Relaxed structures: MoP

In MoP, every P atom was replaced by C, N or Sb. Each began in the structure of MoP, and the atoms and the lattice relaxed within its symmetry.

MoP (P-6m2), relaxed in PBE (VASP):
{"group": "P-6m2", "cell": {"a": 3.242, "c": 3.195}, "sites": [["Mo", "1e", "2/3", "1/3", 0], ["P", "1b", 0, 0, 0.5]]}

MoN (P-6m2), relaxed in PBE (VASP):
{"group": "P-6m2", "cell": {"a": 2.873, "c": 2.852}, "sites": [["Mo", "1e", "2/3", "1/3", 0], ["N", "1b", 0, 0, 0.5]]}

MoSb (P-6m2), relaxed in PBE (VASP):
{"group": "P-6m2", "cell": {"a": 3.577, "c": 3.604}, "sites": [["Mo", "1e", "2/3", "1/3", 0], ["Sb", "1b", 0, 0, 0.5]]}
